Relaxed structures: HfTiVN3

Films of HfTiVN3 with (11-20) faces were cut to different thicknesses. Each has the bulk's composition, and bare surfaces. The in-plane lattice was held at the bulk's, and all atoms relaxed.

The (11-20) surface of HfTiVN3 (P3m1), 4.6 Å film, relaxed in PBE (doubtful):
18
Lattice="7.3748 0 0 0 5.3263 0 0 0 16.0748" pbc="T T F"
N 3.648 2.649 6.506
Hf 4.897 4.417 6.466
N 6.277 0.908 6.58
N 1.187 4.386 6.571
Ti 2.362 0.77 6.671
V 0.099 2.821 6.832
V 7.323 0.102 8.037
N 1.255 1.745 8.037
Hf 4.917 1.781 8.037
Ti 2.446 3.481 8.037
N 6.135 3.66 8.037
N 3.669 5.266 8.037
V 0.099 2.821 9.243
Ti 2.362 0.77 9.404
N 6.277 0.908 9.494
N 1.187 4.386 9.504
N 3.648 2.649 9.569
Hf 4.897 4.417 9.609

The (11-20) surface of HfTiVN3 (P3m1), 6.1 Å film, relaxed in PBE (doubtful):
24
Lattice="7.3748 0 0 0 5.3263 0 0 0 17.6121" pbc="T T F"
N 6.247 0.869 6.535
N 3.632 2.694 6.527
N 1.186 4.401 6.529
Hf 4.949 4.419 6.457
Ti 2.311 0.767 6.71
V 0.103 2.82 6.876
V 0.04 0.04 7.883
Hf 4.931 1.771 7.945
Ti 2.414 3.517 7.948
N 6.184 3.63 8.032
N 3.658 5.281 7.969
N 1.221 1.748 8.056
N 6.184 0.967 9.58
N 3.658 2.618 9.643
N 1.221 4.411 9.556
Ti 2.414 0.854 9.664
V 0.04 2.703 9.729
Hf 4.931 4.434 9.667
V 0.103 0.157 10.736
Ti 2.311 3.43 10.903
N 3.632 0.031 11.085
N 1.186 1.738 11.083
N 6.247 3.533 11.077
Hf 4.949 1.756 11.155

The (11-20) surface of HfTiVN3 (P3m1), 7.7 Å film, relaxed in PBE (doubtful):
30
Lattice="7.3748 0 0 0 5.3263 0 0 0 19.1495" pbc="T T F"
Hf 4.892 4.401 6.44
N 3.624 2.68 6.533
N 1.203 4.421 6.526
N 6.259 0.838 6.587
Ti 2.322 0.778 6.712
V 0.139 2.866 6.855
V 0.016 0.011 7.877
Hf 4.939 1.778 7.923
Ti 2.403 3.512 7.972
N 6.191 3.606 8.016
N 3.653 5.297 7.986
N 1.202 1.747 8.064
Ti 2.344 0.824 9.575
N 6.237 0.936 9.575
N 3.648 2.622 9.575
V 0.13 2.732 9.575
N 1.203 4.454 9.575
Hf 4.935 4.455 9.575
N 1.202 1.747 11.086
N 6.191 3.606 11.133
Hf 4.939 1.778 11.227
Ti 2.403 3.512 11.178
N 3.653 5.297 11.164
V 0.016 0.011 11.272
V 0.139 2.866 12.295
Ti 2.322 0.778 12.438
N 6.259 0.838 12.562
N 3.624 2.68 12.616
N 1.203 4.421 12.624
Hf 4.892 4.401 12.71

The (11-20) surface of HfTiVN3 (P3m1), 9.2 Å film, relaxed in PBE (doubtful):
36
Lattice="7.3748 0 0 0 5.3263 0 0 0 20.6869" pbc="T T F"
Hf 4.871 4.4 6.435
N 3.608 2.683 6.532
N 1.214 4.414 6.53
N 6.262 0.859 6.554
Ti 2.337 0.772 6.692
V 0.138 2.843 6.87
V 7.371 0.012 7.821
Hf 4.935 1.781 7.904
Ti 2.402 3.529 8.014
N 6.186 3.61 7.999
N 3.652 5.299 7.991
N 1.202 1.735 8.056
N 6.249 0.912 9.544
Ti 2.342 0.859 9.562
N 3.641 2.644 9.582
V 0.104 2.692 9.64
N 1.215 4.437 9.579
Hf 4.957 4.456 9.552
V 0.104 0.029 11.046
N 1.215 1.774 11.108
Hf 4.957 1.793 11.135
Ti 2.342 3.522 11.125
N 6.249 3.575 11.143
N 3.641 5.307 11.105
N 1.202 4.398 12.631
Ti 2.402 0.866 12.673
N 6.186 0.947 12.688
N 3.652 2.636 12.696
Hf 4.935 4.444 12.783
V 7.371 2.675 12.866
V 0.138 0.18 13.817
Ti 2.337 3.436 13.995
N 6.262 3.522 14.133
N 3.608 0.019 14.155
N 1.214 1.75 14.157
Hf 4.871 1.737 14.252
